Relaxed structures: W4Mo3

One point defect at a time was put into W4Mo3: W vacancy (next to 5 Mo and 3 W); W vacancy (next to 1 Mo and 7 W). The perfect cell has 28 atoms. Its lattice was held, and the atoms relaxed.

W4Mo3 (R3m), relaxed in PBEsol:
{"group": "R3m", "cell": {"a": 4.448, "c": 19.043}, "sites": [["Mo", "3a", 0, 0, 0.1429], ["Mo", "3a", 0, 0, 0.2856], ["Mo", "3a", 0, 0, 0.8571], ["W", "3a", 0, 0, 0.4287], ["W", "3a", 0, 0, 0.5715], ["W", "3a", 0, 0, 0.7143], ["W", "3a", 0, 0, 0.9999]]}

A neutral W vacancy (next to 5 Mo and 3 W) in W4Mo3 (R3m), 28-atom cell, relaxed in r2SCAN:
{"group": "R3m", "cell": {"a": 8.943, "c": 19.15}, "sites": [["Mo", "3a", 0, 0, 0.1425], ["Mo", "3a", 0, 0, 0.284], ["Mo", "3a", 0, 0, 0.8568], ["Mo", "9b", 0.0003, 0.5001, 0.8562], ["Mo", "9b", 0.1668, 0.3335, 0.4772], ["Mo", "9b", 0.1674, 0.3349, 0.6197], ["W", "3a", 0, 0, 0.428], ["W", "3a", 0, 0, 0.5723], ["W", "3a", 0, 0, 0.7158], ["W", "9b", 0.0001, 0.5, 0], ["W", "9b", 0.0007, 0.5004, 0.7139], ["W", "9b", 0.0029, 0.5014, 0.5723], ["W", "9b", 0.1681, 0.3362, 0.7609]]}

A neutral W vacancy (next to 5 Mo and 3 W) in W4Mo3 (R3m), 28-atom cell, relaxed in PBEsol:
{"group": "R3m", "cell": {"a": 8.896, "c": 19.043}, "sites": [["Mo", "3a", 0, 0, 0.1422], ["Mo", "3a", 0, 0, 0.2838], ["Mo", "3a", 0, 0, 0.8573], ["Mo", "9b", 0.0004, 0.5002, 0.8562], ["Mo", "9b", 0.1668, 0.3336, 0.4773], ["Mo", "9b", 0.1675, 0.335, 0.6197], ["W", "3a", 0, 0, 0.428], ["W", "3a", 0, 0, 0.5722], ["W", "3a", 0, 0, 0.7159], ["W", "9b", 0.0001, 0.5, 0.9999], ["W", "9b", 0.001, 0.5005, 0.7139], ["W", "9b", 0.0029, 0.5014, 0.5722], ["W", "9b", 0.1681, 0.3361, 0.7611]]}

A neutral W vacancy (next to 1 Mo and 7 W) in W4Mo3 (R3m), 28-atom cell, relaxed in r2SCAN:
{"group": "R3m", "cell": {"a": 8.943, "c": 19.15}, "sites": [["Mo", "3a", 0, 0, 0.3567], ["Mo", "3a", 0, 0, 0.6423], ["Mo", "3a", 0, 0, 0.7863], ["Mo", "9b", 0.0029, 0.5015, 0.7867], ["Mo", "9b", 0.1669, 0.3337, 0.6913], ["Mo", "9b", 0.1683, 0.3366, 0.9752], ["W", "3a", 0, 0, 0.0721], ["W", "3a", 0, 0, 0.4982], ["W", "3a", 0, 0, 0.9301], ["W", "9b", 0.0001, 0.5, 0.2143], ["W", "9b", 0.0017, 0.5009, 0.9277], ["W", "9b", 0.1667, 0.3333, 0.404], ["W", "9b", 0.1678, 0.3356, 0.8341]]}

A neutral W vacancy (next to 1 Mo and 7 W) in W4Mo3 (R3m), 28-atom cell, relaxed in PBEsol:
{"group": "R3m", "cell": {"a": 8.896, "c": 19.043}, "sites": [["Mo", "3a", 0, 0, 0.3562], ["Mo", "3a", 0, 0, 0.6424], ["Mo", "3a", 0, 0, 0.7863], ["Mo", "9b", 0.0027, 0.5014, 0.7865], ["Mo", "9b", 0.167, 0.3339, 0.6913], ["Mo", "9b", 0.1682, 0.3364, 0.9755], ["W", "3a", 0, 0, 0.0725], ["W", "3a", 0, 0, 0.4981], ["W", "3a", 0, 0, 0.9302], ["W", "9b", 0.0001, 0.5, 0.2144], ["W", "9b", 0.0002, 0.5001, 0.0706], ["W", "9b", 0.0018, 0.5009, 0.9277], ["W", "9b", 0.1679, 0.3357, 0.8341]]}
